Computed properties of Fe6SnAs (P-6m2)

Fe6SnAs was modelled from Fe6InAs (P-6m2; itself made from Fe3Sn by substitution) by replacing In by Sn.

How was it computed?
Structure relaxed by PBE in the program VASP. Also run on that structure: r2SCAN (VASP). Relaxed separately: the machine-learned potential PET-OMat-S.

Computing times, on virtual CPUs of a shared server
Method | k-points | One run
PBE (VASP) | 8×8×9 | 1.8 min on 4 CPUs
r2SCAN (VASP) | 8×8×9 | 2.7 min on 6 CPUs
PET-OMat-S | n/a | under 1 s on 1 CPU
One run is the wall time to compute the 8-atom cell from scratch, at fixed geometry with those k-points, plus any analysis of its bands, orbitals and charges, which differs between methods.

The density of states is a broadened average over interpolated bands, and can be 20% or more from the value at the Fermi level itself. Bulk Fe6SnAs was computed with parallel spins. At its relaxed geometry under PBE, the lower of two antiparallel starts ends about 45 meV per magnetic atom higher, and no other order was tried.

Where are the atoms?
The crystal is hexagonal (P-6m2). Its primitive cell in POSCAR format:
Fe6SnAs
1.0
5.3459 0 0
-2.6729 4.6297 0
0 0 4.2871
Fe As Sn
6 1 1
Direct
0.1591 0.3182 0
0.6818 0.8409 0
0.1591 0.8409 0
0.8474 0.6947 0.5
0.3053 0.1526 0.5
0.8474 0.1526 0.5
0.3333 0.6667 0.5
0.6667 0.3333 0

What does the calculation predict?
Property | PBE | PET-OMat-S | r2SCAN
Formation energy (eV/atom) | 0.036 | 0.044 | n/a
Spin moment per atom (μB) | 1.79 | n/a | 1.99
Volume per atom (Å³) | 13.26 | 13.21 | n/a
Bulk modulus (GPa) | n/a | 102 | n/a
Density of states at E_F (states/eV per atom) | 0.60 | n/a | 0.53

It has no band gap in PBE, and the states at the Fermi level are mainly Fe d. LDA in the program GPAW has no result, as it didn't converge within the allowed steps.

What is known of its stability?
At 0 K, PET-OMat-S finds no imaginary vibration in a supercell of 64 atoms. In PBE it is unstable against its elements.